Computed properties of Lu3InN4 (I4/mmm)

Lu3InN4 was derived from Sc3InN4 (I4/mmm; itself made from ScN by substitution) by replacing Sc by Y, then replacing Y by Lu.

The DFT code relaxed the cell in PBEsol, with the DFT code's soft PAW datasets, plane waves to 420 eV, Gaussian smearing of 0.1 eV. That geometry also served for the hybrid HSE03. A copy was also relaxed with the machine-learned potential PET-OMAD-S and r2SCAN.

Computing times, on virtual CPUs of a shared Intel Xeon (Granite Rapids) server
Method | k-points | One run
PBEsol | 11×11×11 | 2.4 min on 1 CPU
r2SCAN | 11×11×11 | 93 s on 4 CPUs
HSE03 | 6×6×6 | 1.8 min on 4 CPUs
PET-OMAD-S | n/a | under 1 s on 1 CPU
One run is the wall time to compute the 8-atom cell from scratch, at fixed geometry with those k-points, plus any analysis of its bands, orbitals and charges, which differs between methods.

The crystal is tetragonal (I4/mmm). Its primitive cell in extended XYZ format, in Å:
8
Lattice="-2.3501 2.3501 4.706 2.3501 -2.3501 4.706 2.3501 2.3501 -4.706" pbc="T T T"
N 0 0 2.41
N 0 2.35 0
N 0 0 7.002
N 2.35 0 0
Lu 2.35 0 2.353
Lu 0 0 4.706
Lu 0 2.35 2.353
In 0 0 0

Lu has 6 N at 2.30 to 2.35 Å; In has 6 N at 2.35 to 2.41 Å.

At 0 K, PBEsol finds no imaginary vibration at the zone centre.

Band gap (eV): PBEsol gives 0.59, HSE03 gives 1.63, r2SCAN gives 1.14
Formation energy (eV/atom): PBEsol gives −1.380, PET-OMAD-S gives −1.167
Volume per atom (Å³): PBEsol gives 13.00, PET-OMAD-S gives 12.71, r2SCAN gives 13.21
Bulk modulus (GPa): PBEsol gives 181, PET-OMAD-S gives 124, r2SCAN gives 184
Shear modulus (GPa): PBEsol gives 129, PET-OMAD-S gives 125, r2SCAN gives 133
Debye temperature from elasticity (K): PBEsol gives 477, PET-OMAD-S gives 463, r2SCAN gives 485

In PBEsol the gap is direct; the valence edge is mainly N p; the conduction edge is mainly Lu d.